Crystal record: IrNiSi2 (Pmn21)

The starting structure is that of NiSi (Pnma), with half of the Ni replaced by Ir in one ordered arrangement.

The geometry is from PBE (GPAW, 650 eV cutoff) under symmetry constraints. Values from the machine-learned potential PET-OMat-S follow a separate relaxation.

Computing times, on virtual CPUs of a shared server
Method | k-points | One run
PBE (GPAW) | 12×8×7 | 2.6 min on 8 CPUs
LAK (VASP) | 12×8×7 | not given
PET-OMat-S | n/a | under 1 s on 1 CPU
One run is the wall time to compute the 8-atom cell from scratch, at fixed geometry with those k-points, plus any analysis of its bands, orbitals and charges, which differs between methods.

The density of states is a broadened average over interpolated bands, and can be 20% or more from the value at the Fermi level itself. The properties listed below are for a state with no moment on Ni.

The crystal is orthorhombic (Pmn21). Its primitive cell in POSCAR format:
IrNiSi2
1.0
3.4777 0 0
0 5.2661 0
0 0 5.9249
Si Ni Ir
4 2 2
Direct
0 0.9303 0.4174
0.5 0.5687 0.5803
0 0.4313 0.0803
0.5 0.0697 0.9174
0 0.2535 0.6979
0.5 0.7465 0.1979
0.5 0.245 0.3043
0 0.755 0.8043

Property | Method and value
Formation energy (eV/atom) | PBE gives −0.608, PET-OMat-S gives −0.601
Volume per atom (Å³) | PBE gives 13.56, PET-OMat-S gives 13.54
Bulk modulus (GPa) | PET-OMat-S gives 186
Density of states at E_F (states/eV per atom) | PBE gives 0.17

It has no band gap in PBE, and the states at the Fermi level are mainly Ir d and Ni d.

At 0 K, PET-OMat-S finds it unstable, with imaginary vibration in a supercell of 32 atoms (down to 42i cm⁻¹).